Relaxed structures from a DFT study of interstitial P in ZnO (P63mc)

They can include metastable forms and reference structures, such as a clean host or a free molecule. Learned potentials proposed many of the starting structures, and made any amorphous part.

A periodic cell (O36PZn36, charge +2, net moment 1 μB), relaxed in DD-RSH-CAM:
73
Lattice="9.7064 0 0 4.8532 8.406 0 0 0 10.4233" pbc="T T T"
P 9.831 0.846 1.619
O 3.469 1.91 1.929
O 6.551 1.864 1.946
O 12.799 7.338 1.925
O 5.997 8.056 1.882
O 8.122 4.613 1.96
O 4.916 4.713 1.955
O 11.338 4.66 1.952
O 9.648 7.463 1.966
O 10.482 2.063 2.276
Zn 3.277 3.772 2.547
Zn 4.987 0.917 2.56
Zn 6.473 3.715 2.595
Zn 4.689 6.487 2.625
Zn 11.241 6.46 2.602
Zn 9.756 3.834 2.688
Zn 8.302 6.354 2.686
Zn 7.802 0.697 2.774
Zn 2.296 1.024 3.077
O 4.841 0.917 4.534
O 3.235 3.733 4.534
O 6.456 3.73 4.557
O 9.681 3.722 4.627
O 4.835 6.539 4.552
O 8.049 6.53 4.554
O 11.267 6.519 4.564
O 8.064 0.894 4.662
O 1.71 0.913 4.842
Zn 6.435 1.886 5.212
Zn 9.705 1.851 5.236
Zn 8.05 4.644 5.233
Zn 4.847 4.664 5.2
Zn 11.334 4.652 5.207
Zn 12.898 7.395 5.227
Zn 9.681 7.478 5.235
Zn 3.371 1.961 5.342
Zn 6.435 7.4 5.276
O 9.683 1.837 7.241
O 3.293 1.895 7.246
O 6.415 1.87 7.151
O 11.324 4.642 7.163
O 4.836 4.655 7.164
O 8.052 4.658 7.182
O 6.447 7.407 7.226
O 12.898 7.392 7.162
O 9.666 7.453 7.189
Zn 1.681 0.905 7.649
Zn 7.995 0.864 7.654
Zn 9.69 3.764 7.728
Zn 6.437 3.717 7.809
Zn 4.803 6.497 7.809
Zn 8.079 6.5 7.833
Zn 11.274 6.495 7.804
Zn 4.866 0.9 7.856
Zn 3.23 3.758 7.853
O 1.698 0.934 9.639
O 7.98 0.857 9.616
O 9.682 3.706 9.725
O 4.862 0.898 9.813
Zn 9.659 1.794 9.77
O 3.234 3.743 9.816
O 6.459 3.716 9.785
O 4.812 6.54 9.793
O 8.046 6.508 9.834
O 11.255 6.48 9.768
Zn 6.438 7.492 10.169
Zn 12.851 7.437 10.345
Zn 6.48 1.848 10.371
Zn 3.26 1.869 10.374
Zn 8.081 4.619 10.378
Zn 11.294 4.622 10.399
Zn 4.858 4.666 10.397
Zn 9.681 7.447 10.389

A periodic cell (O36PZn36, charge +1), relaxed in DD-RSH-CAM:
73
Lattice="9.7064 0 0 4.8532 8.406 0 0 0 10.4233" pbc="T T T"
P 9.83 0.953 1.669
O 3.549 1.925 1.926
O 11.35 4.702 1.946
O 12.778 7.339 1.901
O 6.011 8.057 1.875
O 6.579 1.857 1.96
O 8.124 4.6 1.96
O 4.926 4.735 1.966
O 9.623 7.459 1.965
O 10.646 2.17 2.249
Zn 3.273 3.78 2.529
Zn 5.036 0.9 2.567
Zn 6.468 3.704 2.589
Zn 4.703 6.548 2.589
Zn 11.238 6.489 2.605
Zn 9.777 3.826 2.674
Zn 8.285 6.342 2.682
Zn 7.93 0.746 2.807
Zn 2.316 0.994 3.013
O 4.823 0.9 4.539
O 3.222 3.74 4.524
O 4.816 6.538 4.537
O 6.438 3.732 4.559
O 9.662 3.717 4.622
O 8.037 6.512 4.558
O 11.24 6.505 4.574
O 8.013 0.881 4.743
O 1.712 0.897 4.804
Zn 9.697 1.827 5.187
Zn 6.401 1.888 5.22
Zn 8.038 4.63 5.247
Zn 11.314 4.638 5.208
Zn 4.83 4.673 5.191
Zn 12.878 7.378 5.228
Zn 9.661 7.469 5.245
Zn 3.347 1.958 5.311
Zn 6.418 7.395 5.253
O 9.685 1.824 7.18
O 3.296 1.901 7.216
O 6.395 1.878 7.159
O 8.052 4.65 7.199
O 11.309 4.628 7.167
O 4.832 4.661 7.162
O 6.441 7.398 7.199
O 9.649 7.447 7.201
O 12.888 7.375 7.165
Zn 1.671 0.906 7.627
Zn 8.002 0.872 7.625
Zn 9.684 3.714 7.746
Zn 6.426 3.717 7.821
Zn 3.226 3.753 7.847
Zn 4.804 6.506 7.82
Zn 11.263 6.486 7.807
Zn 4.852 0.901 7.862
Zn 8.056 6.498 7.853
O 7.943 0.846 9.564
O 1.764 0.925 9.573
O 9.684 3.671 9.727
O 4.868 0.895 9.815
O 6.45 3.715 9.797
O 3.241 3.751 9.812
O 11.242 6.469 9.765
O 4.819 6.552 9.796
Zn 9.676 1.722 9.932
O 8.03 6.498 9.851
Zn 6.431 7.537 10.25
Zn 12.845 7.454 10.344
Zn 6.494 1.837 10.386
Zn 3.261 1.871 10.386
Zn 8.09 4.6 10.379
Zn 11.286 4.61 10.401
Zn 4.858 4.684 10.411
Zn 9.671 7.442 10.39

A periodic cell (O36PZn36, net moment 1 μB), relaxed in DD-RSH-CAM:
73
Lattice="9.7064 0 0 4.8532 8.406 0 0 0 10.4233" pbc="T T T"
Zn 3.207 1.879 0.003
Zn 9.769 1.889 0.009
Zn 4.748 4.697 0.023
Zn 8.145 4.706 0.01
Zn 9.706 7.435 0.002
Zn 12.918 7.361 0.024
O 6.49 1.87 1.896
O 11.315 4.656 1.943
O 3.213 1.873 1.955
O 9.765 1.89 1.954
O 4.784 4.687 1.969
O 8.146 4.697 1.954
O 6.45 7.45 1.956
O 9.707 7.438 1.955
O 12.931 7.391 1.971
Zn 8.14 0.891 2.382
Zn 6.467 3.788 2.381
Zn 4.848 0.923 2.459
Zn 1.628 0.907 2.597
Zn 3.206 3.725 2.614
Zn 9.716 3.732 2.615
Zn 4.847 6.524 2.646
Zn 8.08 6.548 2.6
Zn 11.307 6.505 2.613
O 6.494 3.847 4.348
O 4.851 0.927 4.429
O 8.201 0.886 4.353
O 1.644 0.911 4.557
Zn 6.588 1.925 4.646
O 3.237 3.726 4.585
O 9.71 3.73 4.585
O 4.841 6.522 4.611
O 11.322 6.533 4.585
O 8.091 6.562 4.56
Zn 9.722 1.84 5.146
Zn 8.078 4.685 5.145
Zn 3.269 1.843 5.165
Zn 4.891 4.625 5.167
Zn 11.329 4.665 5.213
Zn 6.465 7.461 5.188
Zn 9.71 7.506 5.168
Zn 12.929 7.512 5.164
P 6.191 1.73 6.874
O 3.093 1.838 7.141
O 9.732 1.827 7.124
O 8.071 4.706 7.125
O 9.619 7.364 7.145
O 4.832 4.649 7.171
O 11.296 4.649 7.182
O 6.417 7.435 7.173
O 12.913 7.461 7.169
Zn 9.645 3.695 7.746
Zn 1.571 0.887 7.791
Zn 3.202 3.689 7.771
Zn 4.794 6.502 7.763
Zn 8.034 6.516 7.79
Zn 11.272 6.523 7.773
Zn 4.505 0.732 7.94
Zn 8.411 0.744 8.027
O 7.131 2.241 8.044
Zn 6.474 4.111 8.032
O 9.685 3.718 9.737
O 4.834 6.522 9.738
O 1.627 0.905 9.765
O 3.202 3.719 9.754
O 11.298 6.51 9.756
O 8.073 6.551 9.764
O 4.818 0.908 9.857
O 8.189 0.829 9.969
O 6.436 3.869 9.969
Zn 6.514 1.888 10.258
Zn 11.294 4.647 10.384
Zn 6.438 7.447 10.406

A periodic cell (O36PZn36, charge -1), relaxed in DD-RSH-CAM:
73
Lattice="9.7064 0 0 4.8532 8.406 0 0 0 10.4233" pbc="T T T"
Zn 6.412 1.83 0.004
Zn 8.045 4.616 0.013
Zn 6.418 7.438 0.013
Zn 9.678 7.442 0.035
Zn 12.892 7.423 0.006
Zn 3.01 1.793 0.102
Zn 11.16 4.495 0.103
Zn 4.768 4.609 0.056
O 10.77 2.465 0.876
O 6.424 1.856 1.976
O 4.801 4.625 2.026
O 8.041 4.696 2.003
O 6.492 7.383 2.002
O 12.92 7.416 1.978
O 9.71 7.457 2.021
O 3.334 1.776 2.095
O 11.304 4.773 2.099
P 9.946 1.978 2.176
Zn 8.007 0.875 2.512
Zn 3.145 3.667 2.602
Zn 6.447 3.714 2.6
Zn 4.837 6.509 2.599
Zn 8.102 6.522 2.595
Zn 4.911 0.892 2.669
Zn 11.331 6.582 2.67
Zn 1.893 0.703 2.927
Zn 9.658 4.047 2.925
O 4.902 0.899 4.645
O 8.114 0.934 4.574
O 3.229 3.717 4.602
O 6.442 3.719 4.591
O 4.836 6.501 4.59
O 8.108 6.533 4.58
O 11.332 6.574 4.646
O 1.728 0.836 4.91
O 9.69 3.853 4.907
Zn 9.759 1.881 5.142
Zn 6.51 1.86 5.228
Zn 4.827 4.642 5.237
Zn 12.966 7.489 5.227
Zn 3.335 1.892 5.277
Zn 7.981 4.704 5.27
Zn 11.406 4.72 5.276
Zn 6.461 7.335 5.27
Zn 9.7 7.453 5.294
O 6.423 1.845 7.205
O 9.668 1.83 7.189
O 3.269 1.873 7.224
O 4.799 4.626 7.213
O 7.959 4.685 7.204
O 11.357 4.674 7.224
O 6.433 7.327 7.203
O 12.909 7.422 7.204
O 9.672 7.437 7.265
Zn 1.645 0.84 7.591
Zn 9.653 3.782 7.594
Zn 8.029 0.886 7.752
Zn 4.818 0.906 7.907
Zn 3.198 3.7 7.921
Zn 6.409 3.705 7.868
Zn 4.807 6.481 7.869
Zn 8.056 6.503 7.922
Zn 11.295 6.499 7.907
O 1.632 0.731 9.528
O 9.553 3.827 9.531
O 8.021 0.882 9.735
Zn 9.715 1.857 9.811
O 6.398 3.702 9.836
O 4.799 6.473 9.837
O 4.772 0.909 9.865
O 3.166 3.683 9.87
O 8.055 6.502 9.872
O 11.275 6.46 9.866
